Magnetic moments of CoNiMo2O8 (C2/m)

The starting structure is that of CoMoO4 (C2/m), with the Co on one of its sites replaced by Ni.

VASP relaxed the atoms and the lattice in PBE+U, with PBE PAW potentials (O, Co, Ni_pv, Mo_pv), a 520 eV cutoff, Gaussian smearing of 0.05 eV, U = 3.32 eV on Co d, U = 6.2 eV on Ni d, U = 4.38 eV on Mo d and 4×4×3 k-points along the computed cell's own vectors. r2SCAN was run once at that geometry, with no U, from the same starting spins. The spins are collinear and spin–orbit coupling is left out, so no moment has an orbital part. An atom's moment is the part within a sphere round it, so the atoms' moments needn't add up to the cell's. In a test, such moments on V to Ni lay typically 0.2 to 0.4 μB from measured ordered moments. In a test, a search of spin orders like the one below ended with antiparallel spins for three in four known antiferromagnets, and with parallel ones for seven in eight ferromagnets.

Computing times, on virtual CPUs of a shared Intel Xeon server
Method | k-points | Work | Runs | Total CPU time
PBE+U (VASP) | 4×4×3 | 1 cell of 24 atoms, relaxed | 4 | 4.2 h
r2SCAN (VASP) | 4×4×3 | 1 cell of 24 atoms, fixed geometry | 1 | 90 min
A total includes any relaxation, mostly from another method's geometry, and further runs for band edges, spin states, other properties or references, whose cells and meshes can differ.

The PBE+U formation energy is against the pure elements, each relaxed by the same method but with no U on Co, Ni or Mo. It includes the fitted corrections of Wang et al. (2021) that the Materials Project uses: −0.687 eV for each O, −1.638 eV for each Co, −2.541 eV for each Ni and −3.202 eV for each Mo. In a test on known compounds, such values lay typically 0.05 eV per atom from measured enthalpies, and over 0.18 in one case of ten. It doesn't show whether the crystal is stable against other compounds.

The crystal is monoclinic, C2/m (No. 12), with a = 9.748 Å, b = 8.870 Å, c = 7.741 Å, β = 113.8°. These and the sites are of the conventional cell, and the computed one has 24 atoms.

Element | Site | Position | Spin moment in PBE+U (μB) | Spin moment in r2SCAN (μB)
O | 8j | 0.1658, 0.1534, 0.5834 | 0.03 | 0.05
O | 8j | 0.0007, 0.3485, 0.2389 | 0.05 | 0.08
O | 8j | 0.1525, 0.1646, 0.0765 | 0.02 | 0.04
O | 4i | 0.6504, 0, 0.0859 | 0.02 | 0.04
O | 4i | 0.3460, 0, 0.4367 | 0.06 | 0.09
Co | 4h | 0, 0.3063, 1/2 | 2.72 | 2.69
Ni | 4i | 0.3116, 0, 0.1563 | 1.80 | 1.68
Mo | 4i | 0.2855, 0, 0.6391 | 0.09 | 0.05
Mo | 4g | 0, 0.2850, 0 | 0.09 | 0.06

Property | Method and value
Net spin moment of the 24-atom cell | PBE+U gives 10.00 μB, r2SCAN gives 9.99 μB
Formation energy | PBE+U gives −1.824 eV/atom
Volume | PBE+U gives 12.76 Å³ per atom

In PBE+U the state given has parallel spins, and a gap at the computed k-points. Its spins started with sizes of 4 μB on Co, 3 μB on Ni and 1 μB on Mo. The crystal was first relaxed from a start with parallel spins, and two other patterns of signs were then tried at that geometry. The first state is the one given. The nearest other had antiparallel spins that cancel, and lay within 1 meV per atom of Co or Ni of it, above or below. So small a difference leaves the true order open. The relaxation kept the symmetry of the atoms and their starting spins. Any distortions of under 0.02 Å were then averaged out.